Relaxed structures: V6C3N

In V6C3N, every N atom was replaced by B, O or P. Each began in the structure of V6C3N, and the atoms and the lattice relaxed within its symmetry.

V6C3B (R3), relaxed in PBEsol (VASP):
{"group": "R3", "cell": {"a": 5.077, "c": 13.702}, "sites": [["B", "3a", 0, 0, 0.5913], ["C", "3a", 0, 0, 0.0911], ["C", "3a", 0, 0, 0.4127], ["C", "3a", 0, 0, 0.908], ["V", "9b", 0.0022, 0.672, 0.4988], ["V", "9b", 0.0089, 0.3543, 0.6672]]}

V6C3O (R3), relaxed in PBEsol (VASP):
{"group": "R3", "cell": {"a": 4.963, "c": 13.971}, "sites": [["C", "3a", 0, 0, 0.0924], ["C", "3a", 0, 0, 0.5911], ["C", "3a", 0, 0, 0.909], ["O", "3a", 0, 0, 0.4058], ["V", "9b", 0.0034, 0.6793, 0.5009], ["V", "9b", 0.0134, 0.3446, 0.666]]}

V6C3P (R3), relaxed in PBEsol (VASP):
{"group": "R3", "cell": {"a": 5.308, "c": 13.419}, "sites": [["C", "3a", 0, 0, 0.09], ["C", "3a", 0, 0, 0.4137], ["C", "3a", 0, 0, 0.8927], ["P", "3a", 0, 0, 0.6367], ["V", "9b", 0.0067, 0.4191, 0.6586], ["V", "9b", 0.0144, 0.6743, 0.1641]]}

V6C3B (R3), held on the lattice of V6C3N, relaxed in r2SCAN (VASP):
{"group": "R3", "cell": {"a": 5.031, "c": 13.812}, "sites": [["B", "3a", 0, 0, 0.4087], ["C", "3a", 0, 0, 0.092], ["C", "3a", 0, 0, 0.5877], ["C", "3a", 0, 0, 0.9089], ["V", "9b", 0.0052, 0.6685, 0.1676], ["V", "9b", 0.019, 0.3416, 0.6662]]}

V6C3B (R3), held on the lattice of V6C3N, relaxed in PBEsol (VASP):
{"group": "R3", "cell": {"a": 4.991, "c": 13.765}, "sites": [["B", "3a", 0, 0, 0.4098], ["C", "3a", 0, 0, 0.0909], ["C", "3a", 0, 0, 0.5866], ["C", "3a", 0, 0, 0.9097], ["V", "9b", 0.0039, 0.6689, 0.1679], ["V", "9b", 0.0184, 0.3409, 0.666]]}
